Trigonal Sc5AgSe6S2 from first principles

This crystal was modelled from Sc5AgS8 (F-43m) by replacing 75% of the S by Se in an ordered pattern.

How was it computed?
Structure relaxed by HSE06 in the program VASP. Also run on that structure: the hybrid SCAN0 (VASP). Relaxed separately: r2SCAN (VASP) and PBEsol (ABINIT).

Computing times, on virtual CPUs of a shared Intel Xeon server
Method | k-points | One run
HSE06 (VASP) | 2×2×2 | not given
PBEsol (ABINIT) | 4×4×4 | 2.6 min on 12 CPUs
r2SCAN (VASP) | 4×4×4 | not given
SCAN0 (VASP) | 2×2×2 | not given
One run is the wall time to compute the 14-atom cell from scratch, at fixed geometry with those k-points, plus any analysis of its bands, orbitals and charges, which differs between methods. Semilocal runs correct the energies, forces and stresses of HSE06 (VASP) for a coarse k-mesh, and a single run's time leaves them out.

The formation energy's elemental references include the S8 molecule. SCAN0 is a global hybrid on the meta-GGA SCAN. SCAN0 typically makes a semiconductor's gap 0.7 eV too wide. The HSE06 k-mesh is coarse, which can put its gap about 0.05 eV off.

Where are the atoms?
Trigonal, R3m (No. 160, hexagonal axes), with a = 7.827 Å, c = 19.372 Å
Se 9b (0.1745, 0.3491, 0.2074), 9b (0.3505, 0.1753, 0.0442)
S 3a (0, 0, 0.3895), 3a (0, 0, 0.8580)
Sc 3a (0, 0, 0.2611), 9b (0.5067, 0.0135, 0.1234), 3a (0, 0, 0.6305)
Ag 3a (0, 0, 0.9860)

Ag has 1 S at 2.48 and 3 Se at 2.63 Å.

What is known of its stability?
Its HSE06 energy of mixing from Sc5AgS8 and Sc5AgSe8 in the F-43m structure is +4 meV/atom.

What does the calculation predict?
Band gap (eV): HSE06 gives 2.20, r2SCAN gives 1.54, SCAN0 gives 3.12, PBEsol gives 1.12
Formation energy (eV/atom): HSE06 gives −1.776, r2SCAN gives −1.790, PBEsol gives −1.544
Volume per atom (Å³): HSE06 gives 24.47, r2SCAN gives 24.47, PBEsol gives 23.66
Harmonic-mean electron mass (m_e): r2SCAN gives 0.646, PBEsol gives 0.583
Harmonic-mean hole mass (m_e): r2SCAN gives 1.14, PBEsol gives 0.92

In HSE06 the gap is direct; the conduction edge is mainly Sc d. N12 in the program VASP disagrees on the harmonic-mean hole mass, giving 1.67 m_e.